Relaxed structures: CoTiO3

In CoTiO3, a fraction x of the Ti atoms was replaced by Sn. Every composition used one cell of 10 atoms with 2 of these sites, and the atoms and the lattice relaxed.

Co2TiSnO6 (R3), spin-polarized, relaxed in r2SCAN (VASP):
{"group": "R3", "cell": {"a": 5.185, "c": 13.921}, "sites": [["Co", "3a", 0, 0, 0.356], ["Co", "3a", 0, 0, 0.6415], ["O", "9b", 0.0015, 0.2959, 0.248], ["O", "9b", 0.0125, 0.6441, 0.4195], ["Sn", "3a", 0, 0, 0.8547], ["Ti", "3a", 0, 0, 0.1452]]}
